Orthorhombic AlInTe2 from first principles

AlInTe2 was derived from InTe (I4/mcm) by replacing 50% of the In by Al in an ordered pattern.

Method
r2SCAN: meta-GGA DFT (our DFT code), gave the structure
HSE06: hybrid DFT (VASP), relaxed for itself
PBEsol: plane-wave DFT (our DFT code), relaxed for itself
PET-OMat-S: machine-learned potential, relaxed for itself

Computing times, on virtual CPUs of a shared AMD EPYC server
Method | k-points | One run
r2SCAN (our DFT code) | 5×5×5 | 76 s on 1 CPU
r2SCAN (VASP) | 5×5×5 | not given
PBEsol (our DFT code) | 5×5×5 | 48 s on 1 CPU
LAK (VASP) | 5×5×5 | not given
MS0 (VASP) | 5×5×5 | not given
HISS (our DFT code) | 3×3×3 | 1.7 min on 1 CPU
HSE06 (VASP) | 3×3×3 | not given
PET-OMat-S | n/a | under 1 s on 1 CPU
One run is the wall time to compute the 8-atom cell from scratch, at fixed geometry with those k-points, plus any analysis of its bands, orbitals and charges, which differs between methods. Semilocal runs correct the energies, forces and stresses of HISS (our DFT code) and HSE06 (VASP) for a coarse k-mesh, and a single run's time leaves them out.

A machine-learned potential finds that this structure, once disturbed, distorts and gains at least 44 meV per atom. Spin-orbit coupling is left out of the properties listed below, though the crystal holds Te. The HSE06 k-mesh is coarse, which can put its gap about 0.1 eV off.

Structure
The crystal is orthorhombic (I222). Its primitive cell in fractional coordinates:
a, b, c = 6.931, 6.931, 6.931 Å; α, β, γ = 103.81°, 105.2°, 119.94°
Al 0.25 0.25 0
Al 0.75 0.25 0.5
In 0.75 0.75 0
In 0.25 0.75 0.5
Te 0.6975 0.1927 0.8518
Te 0.3409 0.8458 0.1482
Te 0.1591 0.3073 0.5048
Te 0.8025 0.6542 0.4952

Stability
At 0 K, r2SCAN finds it unstable, with imaginary vibration at the zone centre (down to 99i cm⁻¹).

Properties
Property | Method and value
Band gap (eV) | r2SCAN gives 0.06, HSE06 gives 0.20, PBEsol gives 0.00
Formation energy (eV/atom) | r2SCAN gives −0.270, HSE06 gives −0.299, PBEsol gives −0.189, PET-OMat-S gives −0.224
Volume per atom (Å³) | r2SCAN gives 31.22, HSE06 gives 30.56, PBEsol gives 28.50, PET-OMat-S gives 31.25

The r2SCAN gap is so narrow that the bands may be crossed or inverted.